Relaxed structures: MnNi3

Biaxial strain was applied to MnNi3 in the (001) plane. Positive strain is tensile. The atoms and the rest of the lattice relaxed, so that the only stress is the imposed one.

MnNi3 (Pm-3m), spin-polarized, relaxed in TM (VASP):
{"group": "Pm-3m", "cell": {"a": 3.526}, "sites": [["Mn", "1a", 0, 0, 0], ["Ni", "3c", 0, 0.5, 0.5]]}

MnNi3 (Pm-3m), -1.6% biaxial strain in the (001) plane, spin-polarized, relaxed in r2SCAN (our DFT code):
{"group": "P4/mmm", "cell": {"a": 3.491, "c": 3.61}, "sites": [["Mn", "1a", 0, 0, 0], ["Ni", "1c", 0.5, 0.5, 0], ["Ni", "2e", 0, 0.5, 0.5]]}

MnNi3 (Pm-3m), -1.6% biaxial strain in the (001) plane, spin-polarized, relaxed in PBEsol (our DFT code):
{"group": "P4/mmm", "cell": {"a": 3.448, "c": 3.564}, "sites": [["Mn", "1a", 0, 0, 0], ["Ni", "1c", 0.5, 0.5, 0], ["Ni", "2e", 0, 0.5, 0.5]]}

MnNi3 (Pm-3m), -1.6% biaxial strain in the (001) plane, spin-polarized, relaxed in optB88-vdW (VASP):
{"group": "P4/mmm", "cell": {"a": 3.498, "c": 3.618}, "sites": [["Mn", "1a", 0, 0, 0], ["Ni", "1c", 0.5, 0.5, 0], ["Ni", "2e", 0, 0.5, 0.5]]}

MnNi3 (Pm-3m), -1.6% biaxial strain in the (001) plane, spin-polarized, relaxed in TM (VASP):
{"group": "P4/mmm", "cell": {"a": 3.469, "c": 3.582}, "sites": [["Mn", "1a", 0, 0, 0], ["Ni", "1c", 0.5, 0.5, 0], ["Ni", "2e", 0, 0.5, 0.5]]}

MnNi3 (Pm-3m), -1.6% biaxial strain in the (001) plane, spin-polarized, relaxed in HSE06 (our DFT code):
{"group": "P4/mmm", "cell": {"a": 3.533, "c": 3.664}, "sites": [["Mn", "1a", 0, 0, 0], ["Ni", "1c", 0.5, 0.5, 0], ["Ni", "2e", 0, 0.5, 0.5]]}

MnNi3 (Pm-3m), -1.6% biaxial strain in the (001) plane, spin-polarized, relaxed in HSE12s (our DFT code):
{"group": "P4/mmm", "cell": {"a": 3.581, "c": 3.918}, "sites": [["Mn", "1a", 0, 0, 0], ["Ni", "1c", 0.5, 0.5, 0], ["Ni", "2e", 0, 0.5, 0.5]]}

MnNi3 (Pm-3m), -0.8% biaxial strain in the (001) plane, spin-polarized, relaxed in r2SCAN (our DFT code):
{"group": "P4/mmm", "cell": {"a": 3.52, "c": 3.579}, "sites": [["Mn", "1a", 0, 0, 0], ["Ni", "1c", 0.5, 0.5, 0], ["Ni", "2e", 0, 0.5, 0.5]]}

MnNi3 (Pm-3m), -0.8% biaxial strain in the (001) plane, spin-polarized, relaxed in PBEsol (our DFT code):
{"group": "P4/mmm", "cell": {"a": 3.476, "c": 3.535}, "sites": [["Mn", "1a", 0, 0, 0], ["Ni", "1c", 0.5, 0.5, 0], ["Ni", "2e", 0, 0.5, 0.5]]}

MnNi3 (Pm-3m), -0.8% biaxial strain in the (001) plane, spin-polarized, relaxed in optB88-vdW (VASP):
{"group": "P4/mmm", "cell": {"a": 3.526, "c": 3.586}, "sites": [["Mn", "1a", 0, 0, 0], ["Ni", "1c", 0.5, 0.5, 0], ["Ni", "2e", 0, 0.5, 0.5]]}

MnNi3 (Pm-3m), -0.8% biaxial strain in the (001) plane, spin-polarized, relaxed in TM (VASP):
{"group": "P4/mmm", "cell": {"a": 3.498, "c": 3.554}, "sites": [["Mn", "1a", 0, 0, 0], ["Ni", "1c", 0.5, 0.5, 0], ["Ni", "2e", 0, 0.5, 0.5]]}

MnNi3 (Pm-3m), -0.8% biaxial strain in the (001) plane, spin-polarized, relaxed in HSE06 (our DFT code):
{"group": "P4/mmm", "cell": {"a": 3.562, "c": 3.631}, "sites": [["Mn", "1a", 0, 0, 0], ["Ni", "1c", 0.5, 0.5, 0], ["Ni", "2e", 0, 0.5, 0.5]]}

MnNi3 (Pm-3m), -0.8% biaxial strain in the (001) plane, spin-polarized, relaxed in HSE12s (our DFT code):
{"group": "P4/mmm", "cell": {"a": 3.61, "c": 3.892}, "sites": [["Mn", "1a", 0, 0, 0], ["Ni", "1c", 0.5, 0.5, 0], ["Ni", "2e", 0, 0.5, 0.5]]}

MnNi3 (Pm-3m), +0.8% biaxial strain in the (001) plane, spin-polarized, relaxed in r2SCAN (our DFT code):
{"group": "P4/mmm", "cell": {"a": 3.576, "c": 3.517}, "sites": [["Mn", "1a", 0, 0, 0], ["Ni", "1c", 0.5, 0.5, 0], ["Ni", "2e", 0, 0.5, 0.5]]}

MnNi3 (Pm-3m), +0.8% biaxial strain in the (001) plane, spin-polarized, relaxed in PBEsol (our DFT code):
{"group": "P4/mmm", "cell": {"a": 3.532, "c": 3.473}, "sites": [["Mn", "1a", 0, 0, 0], ["Ni", "1c", 0.5, 0.5, 0], ["Ni", "2e", 0, 0.5, 0.5]]}

MnNi3 (Pm-3m), +0.8% biaxial strain in the (001) plane, spin-polarized, relaxed in optB88-vdW (VASP):
{"group": "P4/mmm", "cell": {"a": 3.583, "c": 3.523}, "sites": [["Mn", "1a", 0, 0, 0], ["Ni", "1c", 0.5, 0.5, 0], ["Ni", "2e", 0, 0.5, 0.5]]}

MnNi3 (Pm-3m), +0.8% biaxial strain in the (001) plane, spin-polarized, relaxed in TM (VASP):
{"group": "P4/mmm", "cell": {"a": 3.554, "c": 3.489}, "sites": [["Mn", "1a", 0, 0, 0], ["Ni", "1c", 0.5, 0.5, 0], ["Ni", "2e", 0, 0.5, 0.5]]}

MnNi3 (Pm-3m), +0.8% biaxial strain in the (001) plane, spin-polarized, relaxed in HSE06 (our DFT code):
{"group": "P4/mmm", "cell": {"a": 3.62, "c": 3.552}, "sites": [["Mn", "1a", 0, 0, 0], ["Ni", "1c", 0.5, 0.5, 0], ["Ni", "2e", 0, 0.5, 0.5]]}

MnNi3 (Pm-3m), +1.6% biaxial strain in the (001) plane, spin-polarized, relaxed in r2SCAN (our DFT code):
{"group": "P4/mmm", "cell": {"a": 3.605, "c": 3.484}, "sites": [["Mn", "1a", 0, 0, 0], ["Ni", "1c", 0.5, 0.5, 0], ["Ni", "2e", 0, 0.5, 0.5]]}

MnNi3 (Pm-3m), +1.6% biaxial strain in the (001) plane, spin-polarized, relaxed in PBEsol (our DFT code):
{"group": "P4/mmm", "cell": {"a": 3.56, "c": 3.442}, "sites": [["Mn", "1a", 0, 0, 0], ["Ni", "1c", 0.5, 0.5, 0], ["Ni", "2e", 0, 0.5, 0.5]]}

MnNi3 (Pm-3m), +1.6% biaxial strain in the (001) plane, spin-polarized, relaxed in optB88-vdW (VASP):
{"group": "P4/mmm", "cell": {"a": 3.612, "c": 3.49}, "sites": [["Mn", "1a", 0, 0, 0], ["Ni", "1c", 0.5, 0.5, 0], ["Ni", "2e", 0, 0.5, 0.5]]}

MnNi3 (Pm-3m), +1.6% biaxial strain in the (001) plane, spin-polarized, relaxed in TM (VASP):
{"group": "P4/mmm", "cell": {"a": 3.582, "c": 3.456}, "sites": [["Mn", "1a", 0, 0, 0], ["Ni", "1c", 0.5, 0.5, 0], ["Ni", "2e", 0, 0.5, 0.5]]}

MnNi3 (Pm-3m), +1.6% biaxial strain in the (001) plane, spin-polarized, relaxed in HSE06 (our DFT code):
{"group": "P4/mmm", "cell": {"a": 3.648, "c": 3.517}, "sites": [["Mn", "1a", 0, 0, 0], ["Ni", "1c", 0.5, 0.5, 0], ["Ni", "2e", 0, 0.5, 0.5]]}

MnNi3 (Pm-3m), +1.6% biaxial strain in the (001) plane, other dimensions held, spin-polarized, relaxed in r2SCAN (our DFT code):
{"group": "P4/mmm", "cell": {"a": 3.605, "c": 3.548}, "sites": [["Mn", "1a", 0, 0, 0], ["Ni", "1c", 0.5, 0.5, 0], ["Ni", "2e", 0, 0.5, 0.5]]}

MnNi3 (Pm-3m), +1.6% biaxial strain in the (001) plane, other dimensions held, spin-polarized, relaxed in PBEsol (our DFT code):
{"group": "P4/mmm", "cell": {"a": 3.56, "c": 3.504}, "sites": [["Mn", "1a", 0, 0, 0], ["Ni", "1c", 0.5, 0.5, 0], ["Ni", "2e", 0, 0.5, 0.5]]}

MnNi3 (Pm-3m), +1.6% biaxial strain in the (001) plane, other dimensions held, spin-polarized, relaxed in optB88-vdW (VASP):
{"group": "P4/mmm", "cell": {"a": 3.612, "c": 3.555}, "sites": [["Mn", "1a", 0, 0, 0], ["Ni", "1c", 0.5, 0.5, 0], ["Ni", "2e", 0, 0.5, 0.5]]}

MnNi3 (Pm-3m), +1.6% biaxial strain in the (001) plane, other dimensions held, spin-polarized, relaxed in TM (VASP):
{"group": "P4/mmm", "cell": {"a": 3.582, "c": 3.526}, "sites": [["Mn", "1a", 0, 0, 0], ["Ni", "1c", 0.5, 0.5, 0], ["Ni", "2e", 0, 0.5, 0.5]]}

MnNi3 (Pm-3m), +1.6% biaxial strain in the (001) plane, other dimensions held, spin-polarized, relaxed in HSE06 (our DFT code):
{"group": "P4/mmm", "cell": {"a": 3.648, "c": 3.591}, "sites": [["Mn", "1a", 0, 0, 0], ["Ni", "1c", 0.5, 0.5, 0], ["Ni", "2e", 0, 0.5, 0.5]]}

MnNi3 (Pm-3m), +1.6% biaxial strain in the (001) plane, other dimensions held, spin-polarized, relaxed in HSE12s (our DFT code) (doubtful):
{"group": "P4/mmm", "cell": {"a": 3.698, "c": 3.64}, "sites": [["Mn", "1a", 0, 0, 0], ["Ni", "1c", 0.5, 0.5, 0], ["Ni", "2e", 0, 0.5, 0.5]]}
